Crystal record: Ca3Mg6BiSb2As3 (P31m)

This crystal was built from CaMg2PAs (P3m1) by replacing 66.7% of the P by Sb in an ordered pattern, then replacing P by Bi.

Method
We optimised the atoms and lattice with plane-wave HSE06 in VASP, keeping the symmetry. We then ran G0W0@r2SCAN (VASP) on the result.

Computing times, on virtual CPUs of a shared Intel Xeon server
Method | k-points | One run
HSE06 (VASP) | 2×2×2 | 6.4 min on 4 CPUs
r2SCAN (VASP) | 4×4×4 | 4.3 min on 2 CPUs
TPSS (VASP) | 4×4×4 | 9.6 min on 1 CPU
sX-LDA (VASP) | 2×2×2 | 13 min on 2 CPUs
G0W0@r2SCAN (VASP) | 2×2×2 | 96 min on 16 CPUs
evGW0@r2SCAN (VASP) | 2×2×2 | 29 min on 16 CPUs
One run is the wall time to compute the 15-atom cell from scratch, at fixed geometry with those k-points, plus any analysis of its bands, orbitals and charges, which differs between methods. Semilocal runs correct the energies, forces and stresses of HSE06 (VASP) and sX-LDA (VASP) for a coarse k-mesh, and a single run's time leaves them out.

The G0W0@r2SCAN gap is rough, as its basis and k-mesh aren't fully converged. Spin-orbit coupling is left out of the properties listed below, though the crystal holds Bi and Sb. The HSE06 k-mesh is coarse, which can put its gap about 0.05 eV off.

Structure
The crystal is trigonal (P31m). Its primitive cell in fractional coordinates:
a, b, c = 7.371, 7.828, 7.828 Å; α, β, γ = 120°, 90°, 90°
Mg 0.3765 0.3362 0.0028
Mg 0.3765 0.6638 0.6667
Mg 0.3765 0 0.3305
Mg 0.6393 0 0.6667
Mg 0.6369 0.3333 0.3333
Mg 0.6369 0.6667 0
Bi 0.2347 0 0.6667
Sb 0.2398 0.3333 0.3333
Sb 0.2398 0.6667 0
Ca 0.9809 0 0.0042
Ca 0.9809 0.3375 0.6667
Ca 0.9809 0.6625 0.3292
As 0.7425 0.3337 0.0004
As 0.7425 0.6663 0.6667
As 0.7425 0 0.333

Properties
Method | Band gap (eV) | Formation energy (eV/atom) | Volume per atom (Å³)
HSE06 | 1.49 | −0.908 | 26.08
G0W0@r2SCAN | 1.94 | n/a | n/a

In HSE06 the gap is nearly direct; the valence edge is mainly Sb p and Bi p. The self-consistent evGW0@r2SCAN in the program VASP gives a band gap of 1.93 eV. WC in the program GPAW disagrees on the band gap, giving 0.86 eV. PBEsol in the program VASP disagrees on the band gap, giving 0.86 eV.

Stability
At 0 K, the machine-learned potential PET-MAD-S 1.6 finds no imaginary vibration at the zone centre.